Relaxed structures: V4GeSiN2

In V4GeSiN2, every V atom was replaced by Nb or Ta. Each began in the structure of V4GeSiN2, and the atoms and the lattice relaxed within its symmetry.

V4GeSiN2 (P-6m2), relaxed in N12 (VASP):
{"group": "P-6m2", "cell": {"a": 2.923, "c": 11.917}, "sites": [["Ge", "1e", "2/3", "1/3", 0], ["N", "2h", "1/3", "2/3", 0.2531], ["Si", "1b", 0, 0, 0.5], ["V", "2g", 0, 0, 0.1666], ["V", "2i", "2/3", "1/3", 0.3421]]}

V4GeSiN2 (P-6m2), relaxed in LDA (SIESTA):
{"group": "P-6m2", "cell": {"a": 2.915, "c": 11.956}, "sites": [["Ge", "1e", "2/3", "1/3", 0], ["N", "2h", "1/3", "2/3", 0.2528], ["Si", "1b", 0, 0, 0.5], ["V", "2g", 0, 0, 0.1665], ["V", "2i", "2/3", "1/3", 0.3417]]}

Nb4GeSiN2 (P-6m2), relaxed in PBEsol (our DFT code):
{"group": "P-6m2", "cell": {"a": 3.205, "c": 12.26}, "sites": [["Ge", "1e", "2/3", "1/3", 0], ["N", "2h", "1/3", "2/3", 0.2523], ["Nb", "2g", 0, 0, 0.1618], ["Nb", "2i", "2/3", "1/3", 0.3456], ["Si", "1b", 0, 0, 0.5]]}

Nb4GeSiN2 (P-6m2), relaxed in N12 (VASP):
{"group": "P-6m2", "cell": {"a": 3.189, "c": 12.239}, "sites": [["Ge", "1e", "2/3", "1/3", 0], ["N", "2h", "1/3", "2/3", 0.2528], ["Nb", "2g", 0, 0, 0.1616], ["Nb", "2i", "2/3", "1/3", 0.3465], ["Si", "1b", 0, 0, 0.5]]}

Nb4GeSiN2 (P-6m2), relaxed in LDA (SIESTA):
{"group": "P-6m2", "cell": {"a": 3.199, "c": 12.168}, "sites": [["Ge", "1e", "2/3", "1/3", 0], ["N", "2h", "1/3", "2/3", 0.2523], ["Nb", "2g", 0, 0, 0.1615], ["Nb", "2i", "2/3", "1/3", 0.346], ["Si", "1b", 0, 0, 0.5]]}

Ta4GeSiN2 (P-6m2), relaxed in PBEsol (our DFT code):
{"group": "P-6m2", "cell": {"a": 3.207, "c": 12.143}, "sites": [["Ge", "1e", "2/3", "1/3", 0], ["N", "2h", "1/3", "2/3", 0.2519], ["Si", "1b", 0, 0, 0.5], ["Ta", "2g", 0, 0, 0.16], ["Ta", "2i", "2/3", "1/3", 0.3465]]}

Ta4GeSiN2 (P-6m2), relaxed in N12 (VASP):
{"group": "P-6m2", "cell": {"a": 3.194, "c": 12.097}, "sites": [["Ge", "1e", "2/3", "1/3", 0], ["N", "2h", "1/3", "2/3", 0.2524], ["Si", "1b", 0, 0, 0.5], ["Ta", "2g", 0, 0, 0.1598], ["Ta", "2i", "2/3", "1/3", 0.3471]]}

Ta4GeSiN2 (P-6m2), held on the lattice of V4GeSiN2, relaxed in r2SCAN (our DFT code):
{"group": "P-6m2", "cell": {"a": 2.954, "c": 11.973}, "sites": [["Ge", "1e", "2/3", "1/3", 0], ["N", "2h", "1/3", "2/3", 0.2529], ["Si", "1b", 0, 0, 0.5], ["Ta", "2g", 0, 0, 0.1535], ["Ta", "2i", "2/3", "1/3", 0.3533]]}

Ta4GeSiN2 (P-6m2), held on the lattice of V4GeSiN2, relaxed in PBEsol (our DFT code):
{"group": "P-6m2", "cell": {"a": 2.927, "c": 12.005}, "sites": [["Ge", "1e", "2/3", "1/3", 0], ["N", "2h", "1/3", "2/3", 0.253], ["Si", "1b", 0, 0, 0.5], ["Ta", "2g", 0, 0, 0.1542], ["Ta", "2i", "2/3", "1/3", 0.3526]]}

Ta4GeSiN2 (P-6m2), held on the lattice of V4GeSiN2, relaxed in N12 (VASP):
{"group": "P-6m2", "cell": {"a": 2.923, "c": 11.916}, "sites": [["Ge", "1e", "2/3", "1/3", 0], ["N", "2h", "1/3", "2/3", 0.253], ["Si", "1b", 0, 0, 0.5], ["Ta", "2g", 0, 0, 0.1548], ["Ta", "2i", "2/3", "1/3", 0.3519]]}
